Relaxed structures: PbGeTe4

Biaxial strain was applied to PbGeTe4 in the (001) plane. Positive strain is tensile. The atoms and the rest of the lattice relaxed, so that the only stress is the imposed one.

PbGeTe4 (I422), relaxed in r2SCAN+SOC (our DFT code):
{"group": "I422", "cell": {"a": 6.928, "c": 7.83}, "sites": [["Ge", "2b", 0, 0, 0.5], ["Pb", "2a", 0, 0, 0], ["Te", "8j", 0.1422, 0.3578, 0.75]]}

PbGeTe4 (I422), relaxed in OFR2 (VASP):
{"group": "I422", "cell": {"a": 6.819, "c": 7.745}, "sites": [["Ge", "2b", 0, 0, 0.5], ["Pb", "2a", 0, 0, 0], ["Te", "8j", 0.1443, 0.3557, 0.75]]}

PbGeTe4 (I422), relaxed in LDA (CP2K):
{"group": "I422", "cell": {"a": 6.754, "c": 7.715}, "sites": [["Ge", "2b", 0, 0, 0.5], ["Pb", "2a", 0, 0, 0], ["Te", "8j", 0.1479, 0.3521, 0.75]]}

PbGeTe4 (I422), -0.5% biaxial strain in the (001) plane, relaxed in r2SCAN (our DFT code):
{"group": "I422", "cell": {"a": 6.884, "c": 7.889}, "sites": [["Ge", "2b", 0, 0, 0.5], ["Pb", "2a", 0, 0, 0], ["Te", "8j", 0.1428, 0.3572, 0.75]]}

PbGeTe4 (I422), -0.5% biaxial strain in the (001) plane, relaxed in PBEsol (our DFT code):
{"group": "I422", "cell": {"a": 6.743, "c": 7.796}, "sites": [["Ge", "2b", 0, 0, 0.5], ["Pb", "2a", 0, 0, 0], ["Te", "8j", 0.1471, 0.3529, 0.75]]}

PbGeTe4 (I422), -0.5% biaxial strain in the (001) plane, relaxed in r2SCAN+SOC (our DFT code):
{"group": "I422", "cell": {"a": 6.893, "c": 7.868}, "sites": [["Ge", "2b", 0, 0, 0.5], ["Pb", "2a", 0, 0, 0], ["Te", "8j", 0.1428, 0.3572, 0.75]]}

PbGeTe4 (I422), -0.5% biaxial strain in the (001) plane, relaxed in OFR2 (VASP):
{"group": "I422", "cell": {"a": 6.785, "c": 7.787}, "sites": [["Ge", "2b", 0, 0, 0.5], ["Pb", "2a", 0, 0, 0], ["Te", "8j", 0.145, 0.355, 0.75]]}

PbGeTe4 (I422), -0.5% biaxial strain in the (001) plane, relaxed in HSE06 (our DFT code):
{"group": "I422", "cell": {"a": 6.841, "c": 7.844}, "sites": [["Ge", "2b", 0, 0, 0.5], ["Pb", "2a", 0, 0, 0], ["Te", "8j", 0.1429, 0.3571, 0.75]]}

PbGeTe4 (I422), -0.5% biaxial strain in the (001) plane, relaxed in LDA (CP2K):
{"group": "I422", "cell": {"a": 6.72, "c": 7.758}, "sites": [["Ge", "2b", 0, 0, 0.5], ["Pb", "2a", 0, 0, 0], ["Te", "8j", 0.1487, 0.3513, 0.75]]}

PbGeTe4 (I422), +0.5% biaxial strain in the (001) plane, relaxed in r2SCAN (our DFT code):
{"group": "I422", "cell": {"a": 6.953, "c": 7.817}, "sites": [["Ge", "2b", 0, 0, 0.5], ["Pb", "2a", 0, 0, 0], ["Te", "8j", 0.1415, 0.3585, 0.75]]}

PbGeTe4 (I422), +0.5% biaxial strain in the (001) plane, relaxed in PBEsol (our DFT code):
{"group": "I422", "cell": {"a": 6.81, "c": 7.704}, "sites": [["Ge", "2b", 0, 0, 0.5], ["Pb", "2a", 0, 0, 0], ["Te", "8j", 0.1455, 0.3545, 0.75]]}

PbGeTe4 (I422), +0.5% biaxial strain in the (001) plane, relaxed in r2SCAN+SOC (our DFT code):
{"group": "I422", "cell": {"a": 6.962, "c": 7.795}, "sites": [["Ge", "2b", 0, 0, 0.5], ["Pb", "2a", 0, 0, 0], ["Te", "8j", 0.1415, 0.3585, 0.75]]}

PbGeTe4 (I422), +0.5% biaxial strain in the (001) plane, relaxed in OFR2 (VASP):
{"group": "I422", "cell": {"a": 6.853, "c": 7.706}, "sites": [["Ge", "2b", 0, 0, 0.5], ["Pb", "2a", 0, 0, 0], ["Te", "8j", 0.1436, 0.3564, 0.75]]}

PbGeTe4 (I422), +0.5% biaxial strain in the (001) plane, relaxed in HSE06 (our DFT code):
{"group": "I422", "cell": {"a": 6.909, "c": 7.769}, "sites": [["Ge", "2b", 0, 0, 0.5], ["Pb", "2a", 0, 0, 0], ["Te", "8j", 0.1415, 0.3585, 0.75]]}

PbGeTe4 (I422), +0.5% biaxial strain in the (001) plane, relaxed in LDA (CP2K):
{"group": "I422", "cell": {"a": 6.788, "c": 7.671}, "sites": [["Ge", "2b", 0, 0, 0.5], ["Pb", "2a", 0, 0, 0], ["Te", "8j", 0.1471, 0.3529, 0.75]]}

PbGeTe4 (I422), +1% biaxial strain in the (001) plane, relaxed in r2SCAN (our DFT code):
{"group": "I422", "cell": {"a": 6.988, "c": 7.782}, "sites": [["Ge", "2b", 0, 0, 0.5], ["Pb", "2a", 0, 0, 0], ["Te", "8j", 0.1409, 0.3591, 0.75]]}

PbGeTe4 (I422), +1% biaxial strain in the (001) plane, relaxed in PBEsol (our DFT code):
{"group": "I422", "cell": {"a": 6.844, "c": 7.658}, "sites": [["Ge", "2b", 0, 0, 0.5], ["Pb", "2a", 0, 0, 0], ["Te", "8j", 0.1447, 0.3553, 0.75]]}

PbGeTe4 (I422), +1% biaxial strain in the (001) plane, relaxed in r2SCAN+SOC (our DFT code):
{"group": "I422", "cell": {"a": 6.997, "c": 7.759}, "sites": [["Ge", "2b", 0, 0, 0.5], ["Pb", "2a", 0, 0, 0], ["Te", "8j", 0.1409, 0.3591, 0.75]]}

PbGeTe4 (I422), +1% biaxial strain in the (001) plane, relaxed in OFR2 (VASP):
{"group": "I422", "cell": {"a": 6.887, "c": 7.664}, "sites": [["Ge", "2b", 0, 0, 0.5], ["Pb", "2a", 0, 0, 0], ["Te", "8j", 0.1429, 0.3571, 0.75]]}

PbGeTe4 (I422), +1% biaxial strain in the (001) plane, relaxed in HSE06 (our DFT code):
{"group": "I422", "cell": {"a": 6.944, "c": 7.733}, "sites": [["Ge", "2b", 0, 0, 0.5], ["Pb", "2a", 0, 0, 0], ["Te", "8j", 0.1409, 0.3591, 0.75]]}

PbGeTe4 (I422), +1% biaxial strain in the (001) plane, relaxed in LDA (CP2K):
{"group": "I422", "cell": {"a": 6.822, "c": 7.626}, "sites": [["Ge", "2b", 0, 0, 0.5], ["Pb", "2a", 0, 0, 0], ["Te", "8j", 0.1463, 0.3537, 0.75]]}

PbGeTe4 (I422), +1% biaxial strain in the (001) plane, other dimensions held, relaxed in r2SCAN (our DFT code):
{"group": "I422", "cell": {"a": 6.988, "c": 7.852}, "sites": [["Ge", "2b", 0, 0, 0.5], ["Pb", "2a", 0, 0, 0], ["Te", "8j", 0.141, 0.359, 0.75]]}

PbGeTe4 (I422), +1% biaxial strain in the (001) plane, other dimensions held, relaxed in PBEsol (our DFT code):
{"group": "I422", "cell": {"a": 6.844, "c": 7.748}, "sites": [["Ge", "2b", 0, 0, 0.5], ["Pb", "2a", 0, 0, 0], ["Te", "8j", 0.145, 0.355, 0.75]]}

PbGeTe4 (I422), +1% biaxial strain in the (001) plane, other dimensions held, relaxed in r2SCAN+SOC (our DFT code):
{"group": "I422", "cell": {"a": 6.997, "c": 7.831}, "sites": [["Ge", "2b", 0, 0, 0.5], ["Pb", "2a", 0, 0, 0], ["Te", "8j", 0.141, 0.359, 0.75]]}

PbGeTe4 (I422), +1% biaxial strain in the (001) plane, other dimensions held, relaxed in OFR2 (VASP):
{"group": "I422", "cell": {"a": 6.887, "c": 7.745}, "sites": [["Ge", "2b", 0, 0, 0.5], ["Pb", "2a", 0, 0, 0], ["Te", "8j", 0.1431, 0.3569, 0.75]]}

PbGeTe4 (I422), +1% biaxial strain in the (001) plane, other dimensions held, relaxed in HSE06 (our DFT code):
{"group": "I422", "cell": {"a": 6.944, "c": 7.806}, "sites": [["Ge", "2b", 0, 0, 0.5], ["Pb", "2a", 0, 0, 0], ["Te", "8j", 0.141, 0.359, 0.75]]}

PbGeTe4 (I422), +1% biaxial strain in the (001) plane, other dimensions held, relaxed in LDA (CP2K):
{"group": "I422", "cell": {"a": 6.822, "c": 7.714}, "sites": [["Ge", "2b", 0, 0, 0.5], ["Pb", "2a", 0, 0, 0], ["Te", "8j", 0.1466, 0.3534, 0.75]]}
